Relaxed structures: BP

In BP, a fraction x of the B atoms was replaced by Al. Every composition used one cell of 16 atoms with 8 of these sites, and the atoms and the lattice relaxed.

AlB7P8 (P3m1), relaxed in PBEsol (VASP):
{"group": "P3m1", "cell": {"a": 6.545, "c": 5.427}, "sites": [["Al", "1a", 0, 0, 0.01], ["B", "1c", "2/3", "1/3", 0.4954], ["B", "3d", 0.001, 0.5005, 0.9981], ["B", "3d", 0.1713, 0.3425, 0.5011], ["P", "1a", 0, 0, 0.4235], ["P", "1c", "2/3", "1/3", 0.8698], ["P", "3d", 0.1821, 0.3641, 0.8637], ["P", "3d", 0.5, 0.0001, 0.3688]]}

AlBP2 (Pmc21), relaxed in r2SCAN (VASP):
{"group": "Pmc2_1", "cell": {"a": 3.473, "b": 6.236, "c": 5.837}, "sites": [["Al", "2b", 0.5, 0.1678, 0.0002], ["B", "2a", 0, 0.3516, 0.5006], ["P", "2a", 0, 0.3647, 0.846], ["P", "2b", 0.5, 0.1999, 0.4016]]}

Al3BP4 (P63mc), relaxed in r2SCAN (VASP):
{"group": "P6_3mc", "cell": {"a": 7.396, "c": 6.107}, "sites": [["Al", "6c", 0.1717, 0.3433, 0.9997], ["B", "2b", "1/3", "2/3", 0.4992], ["P", "2b", "1/3", "2/3", 0.1704], ["P", "6c", 0.1833, 0.3666, 0.6115]]}

Al3BP4 (P63mc), relaxed in PBEsol (VASP):
{"group": "P6_3mc", "cell": {"a": 7.383, "c": 6.098}, "sites": [["Al", "6c", 0.1718, 0.3435, 0.0004], ["B", "2b", "1/3", "2/3", 0.5003], ["P", "2b", "1/3", "2/3", 0.8273], ["P", "6c", 0.1842, 0.3684, 0.3894]]}
